Relaxed structures: Cu2ZnSiSe2Te2

In Cu2ZnSiSe2Te2, every Cu atom was replaced by Li, Ag or Au. Each began in the structure of Cu2ZnSiSe2Te2, and the atoms and the lattice relaxed within its symmetry.

Cu2ZnSiSe2Te2 (C2), relaxed in PBEsol (GPAW):
{"group": "C2", "cell": {"a": 12.672, "b": 5.731, "c": 5.712, "beta": 116.0}, "sites": [["Cu", "4c", 0.2498, 0.9978, 0.2771], ["Se", "4c", 0.125, 0.2448, 0.3827], ["Si", "2b", 0, 0.0252, 0.5], ["Te", "4c", 0.1325, 0.7629, 0.8715], ["Zn", "2a", 0, 0.4861, 0]]}

Cu2ZnSiSe2Te2 (C2), relaxed in PBE0 (VASP):
{"group": "C2", "cell": {"a": 12.854, "b": 5.77, "c": 5.747, "beta": 115.69}, "sites": [["Cu", "4c", 0.2497, 0.999, 0.2784], ["Se", "4c", 0.121, 0.2413, 0.3839], ["Si", "2b", 0, 0.0233, 0.5], ["Te", "4c", 0.1302, 0.7664, 0.8667], ["Zn", "2a", 0, 0.4856, 0]]}

Cu2ZnSiSe2Te2 (C2), relaxed in HSE06 (VASP):
{"group": "C2", "cell": {"a": 12.867, "b": 5.778, "c": 5.757, "beta": 115.71}, "sites": [["Cu", "4c", 0.2496, 0.9991, 0.2783], ["Se", "4c", 0.1211, 0.2411, 0.3842], ["Si", "2b", 0, 0.0232, 0.5], ["Te", "4c", 0.1302, 0.7666, 0.8667], ["Zn", "2a", 0, 0.4855, 0]]}

Cu2ZnSiSe2Te2 (C2), relaxed in LDA (SIESTA):
{"group": "C2", "cell": {"a": 12.594, "b": 5.685, "c": 5.672, "beta": 115.98}, "sites": [["Cu", "4c", 0.2497, 0.9984, 0.2806], ["Se", "4c", 0.125, 0.2467, 0.3813], ["Si", "2b", 0, 0.0241, 0.5], ["Te", "4c", 0.1332, 0.7616, 0.8739], ["Zn", "2a", 0, 0.4848, 0]]}

Li2ZnSiSe2Te2 (C2), relaxed in HSE06 (VASP):
{"group": "C2", "cell": {"a": 13.469, "b": 5.778, "c": 5.719, "beta": 113.85}, "sites": [["Li", "4c", 0.2492, 0.9937, 0.2944], ["Se", "4c", 0.1108, 0.24, 0.3718], ["Si", "2b", 0, 0.0227, 0.5], ["Te", "4c", 0.1254, 0.7697, 0.8553], ["Zn", "2a", 0, 0.4928, 0]]}

Au2ZnSiSe2Te2 (C2), relaxed in r2SCAN (GPAW):
{"group": "C2", "cell": {"a": 13.676, "b": 6.007, "c": 5.56, "beta": 112.3}, "sites": [["Au", "4c", 0.2277, 0.9034, 0.2296], ["Se", "4c", 0.1062, 0.7695, 0.7933], ["Si", "2b", 0, 0.0284, 0.5], ["Te", "4c", 0.1214, 0.2639, 0.3478], ["Zn", "2a", 0, 0.5758, 0]]}

Au2ZnSiSe2Te2 (C2), relaxed in PBE0 (VASP):
{"group": "C2", "cell": {"a": 13.841, "b": 5.947, "c": 5.697, "beta": 113.95}, "sites": [["Au", "4c", 0.2212, 0.9231, 0.2314], ["Se", "4c", 0.1063, 0.7642, 0.8013], ["Si", "2b", 0, 0.0159, 0.5], ["Te", "4c", 0.1201, 0.2603, 0.3654], ["Zn", "2a", 0, 0.5666, 0]]}

Au2ZnSiSe2Te2 (C2), relaxed in HSE06 (VASP):
{"group": "C2", "cell": {"a": 13.856, "b": 5.947, "c": 5.717, "beta": 114.13}, "sites": [["Au", "4c", 0.2206, 0.9248, 0.2316], ["Se", "4c", 0.1064, 0.7637, 0.8024], ["Si", "2b", 0, 0.0146, 0.5], ["Te", "4c", 0.1201, 0.2601, 0.3671], ["Zn", "2a", 0, 0.5659, 0]]}
